Relaxed structures: H2CoO2

Biaxial strain was applied to H2CoO2 in the (0001) plane. Positive strain is tensile. The atoms and the rest of the lattice relaxed, so that the only stress is the imposed one.

H2CoO2 (P-3m1), -0.5% biaxial strain in the (0001) plane, spin-polarized, relaxed in r2SCAN+rVV10 (VASP):
{"group": "P-3m1", "cell": {"a": 3.104, "c": 4.532}, "sites": [["Co", "1a", 0, 0, 0], ["H", "2d", "1/3", "2/3", 0.4474], ["O", "2d", "1/3", "2/3", 0.2337]]}

H2CoO2 (P-3m1), -0.5% biaxial strain in the (0001) plane, spin-polarized, relaxed in rev-vdW-DF2 (VASP):
{"group": "P-3m1", "cell": {"a": 3.103, "c": 4.604}, "sites": [["Co", "1a", 0, 0, 0], ["H", "2d", "1/3", "2/3", 0.4457], ["O", "2d", "1/3", "2/3", 0.2331]]}

H2CoO2 (P-3m1), -1% biaxial strain in the (0001) plane, spin-polarized, relaxed in r2SCAN+rVV10 (VASP):
{"group": "P-3m1", "cell": {"a": 3.089, "c": 4.552}, "sites": [["Co", "1a", 0, 0, 0], ["H", "2d", "1/3", "2/3", 0.447], ["O", "2d", "1/3", "2/3", 0.2344]]}

H2CoO2 (P-3m1), -1% biaxial strain in the (0001) plane, spin-polarized, relaxed in rev-vdW-DF2 (VASP):
{"group": "P-3m1", "cell": {"a": 3.087, "c": 4.627}, "sites": [["Co", "1a", 0, 0, 0], ["H", "2d", "1/3", "2/3", 0.4452], ["O", "2d", "1/3", "2/3", 0.2336]]}

H2CoO2 (P-3m1), -1.5% biaxial strain in the (0001) plane, spin-polarized, relaxed in r2SCAN+rVV10 (VASP):
{"group": "P-3m1", "cell": {"a": 3.073, "c": 4.573}, "sites": [["Co", "1a", 0, 0, 0], ["H", "2d", "1/3", "2/3", 0.4466], ["O", "2d", "1/3", "2/3", 0.235]]}

H2CoO2 (P-3m1), -1.5% biaxial strain in the (0001) plane, spin-polarized, relaxed in rev-vdW-DF2 (VASP):
{"group": "P-3m1", "cell": {"a": 3.071, "c": 4.649}, "sites": [["Co", "1a", 0, 0, 0], ["H", "2d", "1/3", "2/3", 0.4446], ["O", "2d", "1/3", "2/3", 0.234]]}

H2CoO2 (P-3m1), -1.5% biaxial strain in the (0001) plane, other dimensions held, spin-polarized, relaxed in r2SCAN+rVV10 (VASP):
{"group": "P-3m1", "cell": {"a": 3.073, "c": 4.512}, "sites": [["Co", "1a", 0, 0, 0], ["H", "2d", "1/3", "2/3", 0.4518], ["O", "2d", "1/3", "2/3", 0.2372]]}

H2CoO2 (P-3m1), -1.5% biaxial strain in the (0001) plane, other dimensions held, spin-polarized, relaxed in rev-vdW-DF2 (VASP):
{"group": "P-3m1", "cell": {"a": 3.071, "c": 4.583}, "sites": [["Co", "1a", 0, 0, 0], ["H", "2d", "1/3", "2/3", 0.4502], ["O", "2d", "1/3", "2/3", 0.2366]]}
